Relaxed structures: SnGe

Biaxial strain was applied to SnGe in the (100) plane. Positive strain is tensile. The atoms and the rest of the lattice relaxed, so that the only stress is the imposed one.

SnGe (F222), unstable to distortion according to a learned potential, relaxed in PBEsol:
{"group": "F222", "cell": {"a": 3.039, "b": 7.617, "c": 23.524}, "sites": [["Ge", "4b", 0, 0, 0.5], ["Ge", "8h", 0.25, 0.25, 0.5716], ["Sn", "4c", 0.25, 0.25, 0.25], ["Sn", "8g", 0, 0, 0.1547]]}

SnGe (F222), -1.2% biaxial strain in the (100) plane, relaxed in PBEsol:
{"group": "F222", "cell": {"a": 3.069, "b": 7.526, "c": 23.241}, "sites": [["Ge", "4d", 0.25, 0.25, 0.75], ["Ge", "8g", 0, 0, 0.1782], ["Sn", "4b", 0, 0, 0.5], ["Sn", "8h", 0.25, 0.25, 0.095]]}

SnGe (F222), -2.4% biaxial strain in the (100) plane, relaxed in PBEsol:
{"group": "F222", "cell": {"a": 3.111, "b": 7.434, "c": 22.959}, "sites": [["Ge", "4d", 0.25, 0.25, 0.75], ["Ge", "8g", 0, 0, 0.1781], ["Sn", "4b", 0, 0, 0.5], ["Sn", "8h", 0.25, 0.25, 0.095]]}

SnGe (F222), -3.6% biaxial strain in the (100) plane, relaxed in PBEsol:
{"group": "F222", "cell": {"a": 3.154, "b": 7.343, "c": 22.677}, "sites": [["Ge", "4d", 0.25, 0.25, 0.75], ["Ge", "8g", 0, 0, 0.1783], ["Sn", "4b", 0, 0, 0.5], ["Sn", "8h", 0.25, 0.25, 0.095]]}

SnGe (F222), -3.6% biaxial strain in the (100) plane, other dimensions held, relaxed in PBEsol:
{"group": "F222", "cell": {"a": 3.039, "b": 7.343, "c": 22.677}, "sites": [["Ge", "4d", 0.25, 0.25, 0.75], ["Ge", "8g", 0, 0, 0.1779], ["Sn", "4b", 0, 0, 0.5], ["Sn", "8h", 0.25, 0.25, 0.0947]]}
